Relaxed structures: ScCuS2

Films of ScCuS2 with (11-20) faces were cut to different thicknesses. Each has the bulk's composition, and bare surfaces. The in-plane lattice was held at the bulk's, and all atoms relaxed.

ScCuS2 (P3m1), relaxed in PBE (CP2K):
{"group": "P3m1", "cell": {"a": 3.747, "c": 6.043}, "sites": [["Cu", "1b", "1/3", "2/3", 0.4032], ["S", "1b", "1/3", "2/3", 0.78], ["S", "1c", "2/3", "1/3", 0.2579], ["Sc", "1a", 0, 0, 0.0017]]}

The (11-20) surface of ScCuS2 (P3m1), 3.7 Å film, relaxed in PBEsol (VASP):
8
Lattice="5.917 0 0 0 6.4125 0 0 0 14.8512" pbc="T T F"
S 1.386 1.445 6.221
S 4.441 5.205 6.422
Cu 3.309 0.676 7.015
Sc 0.078 3.361 7.078
Sc 0.078 0.155 7.773
Cu 3.309 3.883 7.836
S 4.441 1.999 8.429
S 1.386 4.651 8.63

The (11-20) surface of ScCuS2 (P3m1), 3.7 Å film, relaxed in PBE (CP2K):
8
Lattice="6.0448 0 0 0 6.4908 0 0 0 14.8512" pbc="T T F"
S 1.387 1.465 6.213
S 4.564 5.252 6.413
Cu 3.387 0.71 6.958
Sc 0.075 3.391 7.092
Sc 0.075 0.146 7.759
Cu 3.387 3.955 7.893
S 4.564 2.007 8.438
S 1.387 4.71 8.638

The (11-20) surface of ScCuS2 (P3m1), 5.6 Å film, relaxed in PBEsol (VASP):
12
Lattice="5.917 0 0 0 6.4125 0 0 0 16.7023" pbc="T T F"
S 1.273 1.276 6.383
S 4.572 5.34 6.419
Sc 5.891 3.276 6.72
Cu 3.247 0.584 7.028
Sc 0.05 0.097 8.351
S 4.33 2.192 8.351
S 1.438 4.36 8.351
Cu 3.693 4.462 8.351
Cu 3.247 0.584 9.674
Sc 5.891 3.276 9.982
S 1.273 1.276 10.319
S 4.572 5.34 10.283

The (11-20) surface of ScCuS2 (P3m1), 7.4 Å film, relaxed in PBEsol (VASP):
16
Lattice="5.917 0 0 0 6.4125 0 0 0 18.5535" pbc="T T F"
S 1.289 1.274 6.322
S 4.508 5.277 6.398
Sc 5.913 3.274 6.844
Cu 3.282 0.619 6.988
Sc 0.035 0.091 8.103
Cu 3.606 4.345 8.245
S 4.336 2.128 8.334
S 1.376 4.367 8.467
S 1.376 1.161 10.087
S 4.336 5.334 10.22
Cu 3.606 1.139 10.309
Sc 0.035 3.298 10.45
Cu 3.282 3.825 11.565
Sc 5.913 0.068 11.71
S 4.508 2.071 12.156
S 1.289 4.48 12.232

The (11-20) surface of ScCuS2 (P3m1), 7.4 Å film, relaxed in PBE (CP2K):
16
Lattice="6.0448 0 0 0 6.4908 0 0 0 18.5535" pbc="T T F"
S 1.295 1.303 6.266
S 4.642 5.334 6.357
Sc 6.044 3.313 6.837
Cu 3.341 0.633 6.894
Sc 0.06 0.102 8.051
Cu 3.649 4.395 8.192
S 4.457 2.128 8.311
S 1.384 4.427 8.467
S 1.384 1.182 10.087
S 4.457 5.373 10.243
Cu 3.649 1.15 10.361
Sc 0.06 3.347 10.503
Sc 6.044 0.067 11.716
Cu 3.341 3.879 11.659
S 4.642 2.088 12.197
S 1.295 4.549 12.288

The (11-20) surface of ScCuS2 (P3m1), 9.3 Å film, relaxed in PBEsol (VASP):
20
Lattice="5.917 0 0 0 6.4125 0 0 0 20.4047" pbc="T T F"
S 1.274 1.251 6.376
S 4.526 5.293 6.399
Sc 5.9 3.263 6.791
Cu 3.269 0.595 7.026
Sc 0.022 0.066 8.219
S 4.321 2.155 8.336
Cu 3.63 4.383 8.274
S 1.391 4.336 8.421
S 1.309 1.094 10.202
Cu 3.548 1.065 10.202
Sc 5.883 3.222 10.202
S 4.416 5.37 10.202
S 1.391 4.336 11.984
S 4.321 2.155 12.069
Cu 3.63 4.383 12.131
Sc 0.022 0.066 12.186
Cu 3.269 0.595 13.378
Sc 5.9 3.263 13.614
S 1.274 1.251 14.028
S 4.526 5.293 14.005

The (11-20) surface of ScCuS2 (P3m1), 9.3 Å film, relaxed in PBE (CP2K):
20
Lattice="6.0448 0 0 0 6.4908 0 0 0 20.4047" pbc="T T F"
S 1.287 1.279 6.34
S 4.659 5.354 6.356
Sc 6.032 3.303 6.764
Cu 3.332 0.598 6.945
Sc 0.037 0.071 8.185
Cu 3.671 4.439 8.229
S 4.452 2.175 8.316
S 1.399 4.393 8.399
S 1.311 1.112 10.202
Cu 3.585 1.056 10.202
Sc 6.026 3.269 10.202
S 4.539 5.428 10.202
S 1.399 4.393 12.005
S 4.452 2.175 12.089
Sc 0.037 0.071 12.22
Cu 3.671 4.439 12.176
Cu 3.332 0.598 13.46
Sc 6.032 3.303 13.641
S 4.659 5.354 14.049
S 1.287 1.279 14.065
